Crystal record: LiMn3Fe4O12 (Im-3)

The starting structure is that of NaMn7O12 (Im-3), with the Mn on one of its sites replaced by Fe, and Na replaced by Li.

Method
VASP relaxed the atoms and the lattice in PBE+U, with PBE PAW potentials (Li_sv, O, Mn_pv, Fe_pv), a 520 eV cutoff, Gaussian smearing of 0.05 eV, U = 3.9 eV on Mn d, U = 5.3 eV on Fe d and 4×4×4 k-points along the computed cell's own vectors. r2SCAN was run once at that geometry, with no U, from the same starting spins. The spins are collinear and spin–orbit coupling is left out, so no moment has an orbital part. An atom's moment is the part within a sphere round it, so the atoms' moments needn't add up to the cell's. In a test, such moments on V to Ni lay typically 0.2 to 0.4 μB from measured ordered moments. In a test, a search of spin orders like the one below ended with antiparallel spins for three in four known antiferromagnets, and with parallel ones for seven in eight ferromagnets.

Computing times, on virtual CPUs of a shared Intel Xeon server
Method | k-points | Work | Runs | Total CPU time
PBE+U (VASP) | 4×4×4 | 1 cell of 20 atoms, relaxed | 5 | 73 min
r2SCAN (VASP) | 4×4×4 | 1 cell of 20 atoms, fixed geometry | 1 | 28 min
A total includes any relaxation, mostly from another method's geometry, and further runs for band edges, spin states, other properties or references, whose cells and meshes can differ.

A machine-learned potential finds that the relaxed structure, once disturbed, distorts and gains about 6 meV per atom or more. In a metal, r2SCAN tends to overstate moments. The PBE+U formation energy is against the pure elements, each relaxed by the same method but with no U on Mn or Fe. It includes the fitted corrections of Wang et al. (2021) that the Materials Project uses: −0.687 eV for each O, −1.668 eV for each Mn and −2.256 eV for each Fe. In a test on known compounds, such values lay typically 0.05 eV per atom from measured enthalpies, and over 0.18 in one case of ten. It doesn't show whether the crystal is stable against other compounds.

Results
Property | Method and value
Net spin moment of the 20-atom cell | PBE+U gives 30.00 μB, r2SCAN gives 30.00 μB
Formation energy | PBE+U gives −1.714 eV/atom
Volume | PBE+U gives 10.37 Å³ per atom

In PBE+U the state given has parallel spins, and no gap or one of under 0.1 eV. Its spins started with sizes of 5 μB on Mn and 5 μB on Fe. The crystal was first relaxed from a start with parallel spins, and two other patterns of signs were then tried at that geometry. The first state is the one given. The nearest other had antiparallel spins that don't cancel, with a net moment of 3.60 μB for this cell, and lay 20 meV per atom of Fe or Mn above it. An order that wasn't tried may lie lower. The relaxation kept the symmetry of the atoms and their starting spins. Any distortions of under 0.02 Å were then averaged out.

Structure
The crystal is cubic (Im-3). Its 20-atom cell in fractional coordinates:
a, b, c = 6.459, 6.459, 6.459 Å; α, β, γ = 109.47°, 109.47°, 109.47°
Li 0 0 0
O 0.8194 0.132 0.3125
O 0.8194 0.5069 0.6875
O 0.868 0.6875 0.1806
O 0.4931 0.3125 0.1806
O 0.3125 0.8194 0.132
O 0.1806 0.868 0.6875
O 0.6875 0.8194 0.5069
O 0.1806 0.4931 0.3125
O 0.132 0.3125 0.8194
O 0.3125 0.1806 0.4931
O 0.6875 0.1806 0.868
O 0.5069 0.6875 0.8194
Mn 0 0.5 0.5
Mn 0.5 0.5 0
Mn 0.5 0 0.5
Fe 0.5 0 0
Fe 0 0.5 0
Fe 0.5 0.5 0.5
Fe 0 0 0.5

Spin moments in μB, in the same order of atoms:
PBE+U: 0.00 0.07 0.07 0.07 0.07 0.07 0.07 0.07 0.07 0.07 0.07 0.07 0.07 3.94 3.94 3.94 4.16 4.16 4.16 4.16
r2SCAN: 0.00 0.17 0.17 0.17 0.17 0.17 0.17 0.17 0.17 0.17 0.17 0.17 0.17 3.81 3.81 3.81 3.88 3.88 3.88 3.88